Relaxed structures: Sn4SiCGe4

Biaxial strain was applied to Sn4SiCGe4 in the (001) plane. Positive strain is tensile. Indices refer to the conventional cell of the ordered crystal (P1). The atoms and the rest of the lattice relaxed, so that the only stress is the imposed one.

Sn4SiCGe4 (P1), relaxed in optPBE-vdW (VASP):
10
Lattice="-4.7099 -5.3776 -0.0022 7.0947 0.0009 -0.0013 -1.2315 2.73 6.5732" pbc="T T T"
Sn 1.219 -2.674 0.048
Ge 3.668 -3.333 0.852
Sn 4.538 -0.889 1.545
Ge 0.039 -1.426 2.096
Si 1.533 0.445 2.715
C 3.335 0.077 3.234
Sn -0.117 -3.483 3.834
Ge 0.117 1.533 4.396
Sn -3.705 -1.373 5.005
Ge -1.293 -2.133 5.837

Sn4SiCGe4 (P1), -1% biaxial strain in the (001) plane, relaxed in r2SCAN (VASP):
10
Lattice="-4.5963 -5.2395 -0.0139 6.9192 0.0047 0.0127 -1.1865 2.6609 6.5113" pbc="T T T"
Sn 1.183 -2.597 0.043
Ge 3.578 -3.249 0.842
Sn 4.43 -0.864 1.536
Ge 0.041 -1.393 2.07
Si 1.49 0.441 2.691
C 3.27 0.075 3.214
Sn -0.108 -3.378 3.8
Ge 0.12 1.496 4.361
Sn -3.603 -1.335 4.957
Ge -1.247 -2.085 5.788

Sn4SiCGe4 (P1), -1% biaxial strain in the (001) plane, relaxed in PBEsol (GPAW):
10
Lattice="-4.58 -5.2262 -0.0201 6.901 -0.0009 0.0178 -1.1807 2.6606 6.4958" pbc="T T T"
Sn 1.18 -2.595 0.046
Ge 3.576 -3.242 0.84
Sn 4.415 -0.858 1.54
Ge 0.036 -1.39 2.069
Si 1.498 0.436 2.687
C 3.276 0.072 3.21
Sn -0.102 -3.381 3.788
Ge 0.123 1.499 4.352
Sn -3.595 -1.317 4.934
Ge -1.245 -2.079 5.764

Sn4SiCGe4 (P1), -1% biaxial strain in the (001) plane, relaxed in optPBE-vdW (VASP):
10
Lattice="-4.6628 -5.3237 -0.0191 7.0237 0.0009 0.0145 -1.2045 2.7105 6.6184" pbc="T T T"
Sn 1.205 -2.643 0.048
Ge 3.639 -3.304 0.859
Sn 4.494 -0.874 1.564
Ge 0.043 -1.409 2.105
Si 1.52 0.447 2.738
C 3.312 0.079 3.263
Sn -0.107 -3.438 3.856
Ge 0.126 1.519 4.432
Sn -3.661 -1.349 5.03
Ge -1.266 -2.112 5.873

Sn4SiCGe4 (P1), -0.5% biaxial strain in the (001) plane, relaxed in r2SCAN (VASP):
10
Lattice="-4.6195 -5.266 -0.006 6.9541 0.0048 0.0052 -1.1996 2.6708 6.4895" pbc="T T T"
Sn 1.19 -2.612 0.043
Ge 3.592 -3.263 0.838
Sn 4.452 -0.871 1.527
Ge 0.039 -1.4 2.065
Si 1.496 0.441 2.68
C 3.281 0.074 3.2
Sn -0.113 -3.399 3.789
Ge 0.115 1.503 4.344
Sn -3.624 -1.347 4.945
Ge -1.26 -2.095 5.77

Sn4SiCGe4 (P1), -0.5% biaxial strain in the (001) plane, relaxed in PBEsol (GPAW):
10
Lattice="-4.6031 -5.2526 -0.012 6.9359 -0.0009 0.0103 -1.1938 2.67 6.4708" pbc="T T T"
Sn 1.187 -2.61 0.046
Ge 3.59 -3.256 0.837
Sn 4.438 -0.866 1.53
Ge 0.034 -1.398 2.064
Si 1.504 0.434 2.675
C 3.287 0.071 3.195
Sn -0.107 -3.403 3.775
Ge 0.117 1.507 4.331
Sn -3.617 -1.33 4.92
Ge -1.257 -2.089 5.744

Sn4SiCGe4 (P1), -0.5% biaxial strain in the (001) plane, relaxed in optPBE-vdW (VASP):
10
Lattice="-4.6863 -5.3506 -0.011 7.0592 0.0009 0.007 -1.2177 2.7204 6.5955" pbc="T T T"
Sn 1.212 -2.659 0.048
Ge 3.654 -3.318 0.856
Sn 4.516 -0.881 1.555
Ge 0.041 -1.417 2.1
Si 1.527 0.446 2.727
C 3.324 0.078 3.249
Sn -0.112 -3.461 3.845
Ge 0.122 1.526 4.414
Sn -3.683 -1.361 5.017
Ge -1.279 -2.122 5.854

Sn4SiCGe4 (P1), +0.5% biaxial strain in the (001) plane, relaxed in r2SCAN (VASP):
10
Lattice="-4.666 -5.3189 0.0078 7.024 0.0048 -0.0083 -1.2241 2.6917 6.4503" pbc="T T T"
Sn 1.205 -2.643 0.043
Ge 3.623 -3.29 0.832
Sn 4.496 -0.885 1.511
Ge 0.034 -1.415 2.056
Si 1.509 0.44 2.661
C 3.304 0.074 3.174
Sn -0.122 -3.442 3.769
Ge 0.105 1.519 4.313
Sn -3.666 -1.37 4.923
Ge -1.284 -2.114 5.738

Sn4SiCGe4 (P1), +0.5% biaxial strain in the (001) plane, relaxed in PBEsol (GPAW):
10
Lattice="-4.6494 -5.3054 0.0075 7.0056 -0.0009 -0.0079 -1.2227 2.6877 6.4223" pbc="T T T"
Sn 1.2 -2.639 0.046
Ge 3.618 -3.284 0.829
Sn 4.481 -0.881 1.509
Ge 0.028 -1.414 2.055
Si 1.515 0.432 2.649
C 3.308 0.069 3.163
Sn -0.118 -3.448 3.751
Ge 0.106 1.52 4.292
Sn -3.661 -1.355 4.894
Ge -1.284 -2.111 5.706

Sn4SiCGe4 (P1), +0.5% biaxial strain in the (001) plane, relaxed in optPBE-vdW (VASP):
10
Lattice="-4.7334 -5.4044 0.007 7.1301 0.0009 -0.0101 -1.2457 2.7394 6.5513" pbc="T T T"
Sn 1.225 -2.689 0.048
Ge 3.683 -3.348 0.847
Sn 4.559 -0.896 1.535
Ge 0.036 -1.434 2.092
Si 1.54 0.445 2.703
C 3.346 0.076 3.219
Sn -0.122 -3.505 3.824
Ge 0.112 1.54 4.379
Sn -3.728 -1.385 4.993
Ge -1.307 -2.144 5.82

Sn4SiCGe4 (P1), +1% biaxial strain in the (001) plane, relaxed in r2SCAN (VASP):
10
Lattice="-4.6892 -5.3454 0.0164 7.059 0.0048 -0.0166 -1.2377 2.7014 6.4298" pbc="T T T"
Sn 1.212 -2.659 0.043
Ge 3.638 -3.304 0.828
Sn 4.517 -0.892 1.502
Ge 0.032 -1.423 2.052
Si 1.515 0.44 2.65
C 3.315 0.073 3.16
Sn -0.127 -3.463 3.759
Ge 0.1 1.525 4.297
Sn -3.688 -1.381 4.912
Ge -1.297 -2.125 5.722

Sn4SiCGe4 (P1), +1% biaxial strain in the (001) plane, relaxed in PBEsol (GPAW):
10
Lattice="-4.6725 -5.3318 0.0182 7.0404 -0.0009 -0.018 -1.238 2.6964 6.3988" pbc="T T T"
Sn 1.207 -2.654 0.046
Ge 3.632 -3.298 0.825
Sn 4.501 -0.888 1.498
Ge 0.025 -1.422 2.051
Si 1.52 0.431 2.637
C 3.319 0.067 3.146
Sn -0.124 -3.47 3.74
Ge 0.1 1.526 4.273
Sn -3.685 -1.367 4.882
Ge -1.299 -2.122 5.688

Sn4SiCGe4 (P1), +1% biaxial strain in the (001) plane, relaxed in optPBE-vdW (VASP):
10
Lattice="-4.757 -5.4312 0.0167 7.1656 0.0009 -0.0194 -1.2603 2.7488 6.5301" pbc="T T T"
Sn 1.232 -2.704 0.048
Ge 3.698 -3.363 0.843
Sn 4.58 -0.903 1.524
Ge 0.033 -1.442 2.089
Si 1.546 0.444 2.692
C 3.357 0.074 3.204
Sn -0.128 -3.527 3.815
Ge 0.108 1.547 4.363
Sn -3.751 -1.396 4.983
Ge -1.321 -2.155 5.803

Sn4SiCGe4 (P1), +1% biaxial strain in the (001) plane, other dimensions held, relaxed in r2SCAN (VASP):
10
Lattice="-4.6892 -5.3454 0.0021 7.059 0.0048 -0.0028 -1.2252 2.7076 6.4689" pbc="T T T"
Sn 1.212 -2.659 0.043
Ge 3.64 -3.304 0.836
Sn 4.52 -0.889 1.52
Ge 0.038 -1.422 2.061
Si 1.52 0.443 2.67
C 3.321 0.076 3.185
Sn -0.122 -3.458 3.778
Ge 0.108 1.528 4.326
Sn -3.679 -1.376 4.933
Ge -1.286 -2.12 5.753

Sn4SiCGe4 (P1), +1% biaxial strain in the (001) plane, other dimensions held, relaxed in PBEsol (GPAW):
10
Lattice="-4.6725 -5.3318 -0.0027 7.0404 -0.0009 0.0017 -1.22 2.7057 6.4462" pbc="T T T"
Sn 1.208 -2.654 0.045
Ge 3.636 -3.297 0.835
Sn 4.506 -0.884 1.522
Ge 0.033 -1.42 2.061
Si 1.528 0.436 2.662
C 3.327 0.072 3.179
Sn -0.116 -3.463 3.762
Ge 0.11 1.531 4.309
Sn -3.671 -1.36 4.905
Ge -1.283 -2.115 5.724

Sn4SiCGe4 (P1), +1% biaxial strain in the (001) plane, other dimensions held, relaxed in optPBE-vdW (VASP):
10
Lattice="-4.757 -5.4313 -0.0023 7.1656 0.0009 -0.0013 -1.2438 2.7572 6.5731" pbc="T T T"
Sn 1.233 -2.704 0.048
Ge 3.701 -3.362 0.853
Sn 4.585 -0.9 1.546
Ge 0.04 -1.44 2.098
Si 1.553 0.448 2.715
C 3.364 0.079 3.233
Sn -0.12 -3.521 3.834
Ge 0.117 1.551 4.395
Sn -3.739 -1.39 5.004
Ge -1.307 -2.148 5.837
